Relaxed structures: Cu2CdO4

In Cu2CdO4, one O atom in 16 was replaced by N, S or Cl. All runs used one cell of 28 atoms, in which the atoms and the lattice relaxed.

Cu2CdO4 (I41/a), relaxed in r2SCAN+D3(BJ)-ATM:
{"group": "I4_1/a", "origin": 2, "cell": {"a": 5.628, "c": 9.344}, "sites": [["Cd", "4b", 0, 0.25, 0.625], ["Cu", "8c", 0, 0, 0], ["O", "16f", 0.1419, 0.471, 0.825]]}

N substituting for O in Cu2CdO4 (I41/a), 1 in 16, spin-polarized, relaxed in r2SCAN:
28
Lattice="0.0052 5.6682 -0.0112 5.6487 0.0052 -0.013 0.0217 0.0186 -9.3584" pbc="T T T"
O 4.089 0.82 -8.912
O 1.609 4.865 -8.898
Cu 5.657 1.415 -8.186
Cu 0.034 4.258 -8.199
O 1.611 2.024 -7.515
O 4.114 3.646 -7.505
Cd 2.853 5.683 -7.025
O 0.831 4.42 -6.568
O 4.842 1.267 -6.535
Cu 1.429 2.844 -5.871
Cu 4.246 2.848 -5.856
O 3.643 4.432 -5.173
O 2.016 1.274 -5.145
Cd 5.65 0.027 -4.696
O 4.383 2.065 -4.208
O 1.263 3.659 -4.239
Cu 2.816 1.439 -3.507
Cu 2.842 4.261 -3.538
O 1.238 0.834 -2.793
O 4.413 4.881 -2.839
Cd 0.02 2.872 -2.374
O 3.638 1.586 -1.876
O 2.051 4.086 -1.901
Cu 1.416 5.661 -1.171
Cu 4.243 5.673 -1.199
O 4.854 4.097 -0.495
N 0.789 1.55 -0.44
Cd 2.864 2.862 -0.023

N substituting for O in Cu2CdO4 (I41/a), 1 in 16, spin-polarized, relaxed in PBEsol:
28
Lattice="-0.003 5.6447 -0.0108 5.6315 -0.003 -0.013 0.0216 0.0178 -9.3545" pbc="T T T"
O 4.073 0.823 -8.917
O 1.598 4.84 -8.892
Cu 5.645 1.408 -8.194
Cu 0.017 4.241 -8.192
O 1.615 2.003 -7.503
O 4.075 3.636 -7.5
Cd 2.834 5.652 -7.024
O 0.825 4.408 -6.563
O 4.816 1.245 -6.547
Cu 1.416 2.83 -5.864
Cu 4.227 2.827 -5.857
O 3.633 4.412 -5.168
O 1.997 1.255 -5.141
Cd 5.633 0.016 -4.695
O 4.384 2.031 -4.215
O 1.241 3.654 -4.233
Cu 2.811 1.428 -3.51
Cu 2.827 4.237 -3.534
O 1.23 0.847 -2.786
O 4.407 4.834 -2.836
Cd 0.017 2.848 -2.353
O 3.643 1.581 -1.886
O 2.026 4.067 -1.898
Cu 1.412 0.003 -1.155
Cu 4.228 5.642 -1.202
O 4.809 4.059 -0.487
N 0.822 1.567 -0.438
Cd 2.829 2.831 -0.03

N substituting for O in Cu2CdO4 (I41/a), 1 in 16, spin-polarized, relaxed in r2SCAN+D3(BJ)-ATM:
28
Lattice="0.0048 5.6471 -0.0113 5.6279 0.0048 -0.0132 0.0219 0.0188 -9.3483" pbc="T T T"
O 4.07 0.816 -8.903
O 1.606 4.85 -8.887
Cu 5.636 1.41 -8.179
Cu 0.033 4.242 -8.189
O 1.609 2.02 -7.508
O 4.094 3.632 -7.498
Cd 2.842 5.662 -7.019
O 0.826 4.407 -6.56
O 4.826 1.259 -6.528
Cu 1.423 2.833 -5.865
Cu 4.23 2.837 -5.85
O 3.627 4.419 -5.168
O 2.01 1.265 -5.14
Cd 5.63 0.026 -4.691
O 4.371 2.058 -4.204
O 1.255 3.644 -4.233
Cu 2.806 1.433 -3.504
Cu 2.831 4.244 -3.534
O 1.231 0.829 -2.791
O 4.4 4.864 -2.837
Cd 0.02 2.86 -2.369
O 3.624 1.583 -1.875
O 2.045 4.067 -1.898
Cu 1.41 5.64 -1.17
Cu 4.227 5.651 -1.198
O 4.837 4.078 -0.495
N 0.785 1.549 -0.441
Cd 2.851 2.85 -0.023

S substituting for O in Cu2CdO4 (I41/a), 1 in 16, relaxed in r2SCAN:
28
Lattice="-0.0165 5.7464 0.0134 5.719 -0.0165 -0.0388 0.0647 -0.0223 -9.4765" pbc="T T T"
Cd 3.109 2.9 -9.47
O 4.151 0.771 -9.007
O 1.681 4.822 -9.021
Cu 0.088 4.292 -8.28
Cu 5.673 1.387 -8.181
O 4.222 3.666 -7.591
O 1.568 1.996 -7.492
Cd 2.855 5.713 -7.096
O 4.808 1.235 -6.564
O 0.878 4.443 -6.639
Cu 1.436 2.851 -5.895
Cu 4.284 2.867 -5.925
O 2.013 1.265 -5.181
O 3.709 4.469 -5.236
Cd 5.732 -0.01 -4.802
O 4.403 2.096 -4.274
O 1.297 3.712 -4.285
Cu 2.861 1.405 -3.561
Cu 2.893 4.293 -3.591
O 1.335 0.679 -2.88
O 4.451 4.961 -2.867
Cd 5.654 2.989 -2.584
O 2.138 4.025 -1.957
O 3.698 1.572 -1.944
Cu 4.295 0.012 -1.209
Cu 1.48 5.571 -1.241
S 0.847 1.702 -0.536
O 4.931 4.194 -0.494

S substituting for O in Cu2CdO4 (I41/a), 1 in 16, relaxed in PBEsol:
28
Lattice="-0.0139 5.7191 0.0133 5.6971 -0.0139 -0.0398 0.066 -0.0221 -9.4743" pbc="T T T"
Cd 3.1 2.886 -9.466
O 4.132 0.778 -9.012
O 1.684 4.796 -9.02
Cu 0.09 4.27 -8.277
Cu 5.656 1.38 -8.181
O 4.197 3.665 -7.586
O 1.579 1.977 -7.496
Cd 2.848 5.684 -7.096
O 4.779 1.218 -6.569
O 0.888 4.43 -6.639
Cu 1.434 2.837 -5.896
Cu 4.27 2.853 -5.925
O 1.993 1.246 -5.176
O 3.711 4.457 -5.231
Cd 5.709 -0.007 -4.802
O 4.4 2.067 -4.278
O 1.285 3.71 -4.29
Cu 2.849 1.402 -3.558
Cu 2.885 4.273 -3.591
O 1.308 0.721 -2.861
O 4.448 4.925 -2.865
Cd 5.641 2.964 -2.589
O 2.116 4 -1.963
O 3.702 1.577 -1.947
Cu 4.283 0.011 -1.211
Cu 1.473 5.55 -1.239
S 0.852 1.709 -0.531
O 4.908 4.161 -0.493

S substituting for O in Cu2CdO4 (I41/a), 1 in 16, relaxed in r2SCAN+D3(BJ)-ATM:
28
Lattice="-0.0134 5.7216 0.0136 5.6957 -0.0134 -0.0378 0.0628 -0.0225 -9.4674" pbc="T T T"
Cd 3.096 2.888 -9.458
O 4.131 0.767 -8.996
O 1.68 4.803 -9.011
Cu 0.088 4.274 -8.272
Cu 5.651 1.382 -8.172
O 4.202 3.653 -7.582
O 1.568 1.991 -7.487
Cd 2.846 5.689 -7.09
O 4.79 1.228 -6.557
O 0.873 4.429 -6.632
Cu 1.431 2.84 -5.89
Cu 4.268 2.857 -5.919
O 2.007 1.256 -5.177
O 3.694 4.455 -5.231
Cd 5.707 -0.007 -4.796
O 4.39 2.087 -4.27
O 1.289 3.696 -4.281
Cu 2.848 1.401 -3.557
Cu 2.882 4.276 -3.587
O 1.322 0.682 -2.875
O 4.437 4.944 -2.864
Cd 5.633 2.975 -2.582
O 2.131 4.004 -1.956
O 3.682 1.572 -1.941
Cu 4.277 0.014 -1.207
Cu 1.475 5.547 -1.24
S 0.842 1.698 -0.534
O 4.917 4.174 -0.495

Cl substituting for O in Cu2CdO4 (I41/a), 1 in 16, relaxed in r2SCAN:
28
Lattice="0.005 5.7508 0.0213 5.7103 0.0051 -0.0172 0.0286 -0.0355 -9.5205" pbc="T T T"
Cd 3.113 2.923 -9.466
O 1.689 4.777 -9.074
O 4.071 0.799 -9.002
Cu 0.093 4.282 -8.314
Cu 5.618 1.4 -8.163
O 4.218 3.688 -7.59
O 1.542 1.992 -7.516
Cd 2.848 5.721 -7.108
O 0.889 4.451 -6.668
O 4.8 1.253 -6.55
Cu 1.446 2.858 -5.925
Cu 4.28 2.895 -5.919
O 2.026 1.279 -5.202
O 3.714 4.498 -5.231
Cd 5.719 0.01 -4.796
O 4.397 2.111 -4.265
O 1.294 3.704 -4.314
Cu 2.851 1.415 -3.563
Cu 2.876 4.3 -3.596
O 1.346 0.603 -2.935
O 4.41 5.006 -2.849
Cd 5.609 3.057 -2.614
O 2.096 3.974 -1.964
O 3.664 1.608 -1.909
Cu 1.506 5.524 -1.266
Cu 4.246 0.037 -1.178
Cl 0.817 1.683 -0.553
O 4.96 4.228 -0.479

Cl substituting for O in Cu2CdO4 (I41/a), 1 in 16, relaxed in PBEsol:
28
Lattice="0.0091 5.7249 0.0197 5.691 0.0092 -0.0166 0.0276 -0.0327 -9.5107" pbc="T T T"
Cd 3.104 2.914 -9.455
O 1.692 4.754 -9.065
O 4.052 0.806 -8.994
Cu 0.094 4.264 -8.308
Cu 5.607 1.396 -8.161
O 4.197 3.69 -7.582
O 1.551 1.974 -7.512
Cd 2.845 5.697 -7.102
O 0.897 4.44 -6.664
O 4.779 1.24 -6.55
Cu 1.443 2.846 -5.92
Cu 4.27 2.884 -5.915
O 2.01 1.264 -5.195
O 3.715 4.489 -5.221
Cd 5.697 0.016 -4.789
O 4.394 2.085 -4.265
O 1.283 3.704 -4.314
Cu 2.839 1.414 -3.556
Cu 2.869 4.285 -3.59
O 1.316 0.64 -2.922
O 4.408 4.978 -2.843
Cd 5.598 3.031 -2.618
O 2.076 3.954 -1.966
O 3.664 1.614 -1.907
Cu 1.494 5.509 -1.262
Cu 4.235 0.038 -1.176
Cl 0.819 1.685 -0.548
O 4.943 4.2 -0.48

Cl substituting for O in Cu2CdO4 (I41/a), 1 in 16, relaxed in r2SCAN+D3(BJ)-ATM:
28
Lattice="0.0077 5.7265 0.0217 5.6868 0.0078 -0.0159 0.0264 -0.0361 -9.5121" pbc="T T T"
Cd 3.099 2.909 -9.453
O 1.686 4.759 -9.066
O 4.053 0.792 -8.992
Cu 0.093 4.263 -8.307
Cu 5.598 1.394 -8.154
O 4.197 3.673 -7.582
O 1.544 1.987 -7.511
Cd 2.839 5.697 -7.102
O 0.884 4.437 -6.661
O 4.782 1.244 -6.543
Cu 1.441 2.847 -5.92
Cu 4.262 2.883 -5.912
O 2.019 1.27 -5.198
O 3.697 4.484 -5.225
Cd 5.693 0.012 -4.789
O 4.384 2.101 -4.261
O 1.284 3.688 -4.31
Cu 2.838 1.412 -3.559
Cu 2.864 4.283 -3.592
O 1.329 0.611 -2.929
O 4.396 4.988 -2.847
Cd 5.588 3.04 -2.608
O 2.087 3.954 -1.964
O 3.648 1.608 -1.906
Cu 1.499 5.503 -1.264
Cu 4.228 0.037 -1.177
Cl 0.815 1.68 -0.549
O 4.944 4.206 -0.479
